Relaxed structures: Hf2VS4Se2

In a sheet of Hf2VS4Se2, every Hf atom was replaced by Ti, Zr or Sn. Each began in the structure of Hf2VS4Se2, and the atoms and the in-plane lattice relaxed within its symmetry.

A sheet of Hf2VS4Se2, spin-polarized, relaxed in PBE (VASP):
9
Lattice="3.5753 0 0 -1.7877 9.2472 0 0 0 16.1391" pbc="T T F"
Se 1.788 1.137 6.535
Se 1.788 7.214 6.508
S 0 3.995 6.757
V 1.788 3.072 8.131
Hf 0 0.054 8.235
Hf 0 6.051 8.156
S 0 2.201 9.507
S 1.788 5.052 9.588
S 0 8.212 9.619

A sheet of Ti2VS4Se2, spin-polarized, relaxed in PBE (VASP):
9
Lattice="3.3856 0 0 -1.6928 8.8126 0 0 0 16.0533" pbc="T T F"
Se 1.693 1.022 6.506
Se 1.693 6.852 6.499
S 0 3.87 6.692
V 1.693 2.96 8.122
Ti 0 5.79 8.128
Ti 0 0.044 8.179
S 0 2.014 9.517
S 1.693 4.873 9.542
S 0 7.825 9.514

A sheet of Zr2VS4Se2, spin-polarized, relaxed in PBE (VASP):
9
Lattice="3.6131 0 0 -1.8065 9.3056 0 0 0 16.1483" pbc="T T F"
Se 1.807 7.286 6.501
Se 1.807 1.15 6.571
S 0 3.986 6.765
V 1.807 3.103 8.143
Zr 0 6.087 8.128
Zr 0 0.062 8.292
S 0 2.248 9.515
S 1.807 5.066 9.575
S 0 8.235 9.652

A sheet of Sn2VS4Se2, spin-polarized, unstable to distortion according to a learned potential, relaxed in PBE (VASP):
9
Lattice="3.6361 0 0 -1.8181 9.6503 0 0 0 16.1235" pbc="T T F"
Se 1.818 7.497 6.326
Se 1.818 1.41 6.637
S 0 4.061 6.963
Sn 0 0.014 8.031
Sn 0 6.382 7.953
V 1.818 3.267 8.504
S 1.818 5.295 9.533
S 0 8.521 9.479
S 0 2.154 9.601

A sheet of Ti2VS4Se2, held on the lattice of Hf2VS4Se2, spin-polarized, relaxed in PBE (VASP):
9
Lattice="3.5756 0 0 -1.7878 9.2492 0 0 0 16.1391" pbc="T T F"
Se 1.788 1.08 6.624
Se 1.788 7.237 6.621
S 0 4.064 6.792
V 1.788 3.061 8.144
Ti 0 6.032 8.135
Ti 0 0.024 8.278
S 0 2.146 9.468
S 1.788 5.13 9.485
S 0 8.223 9.488
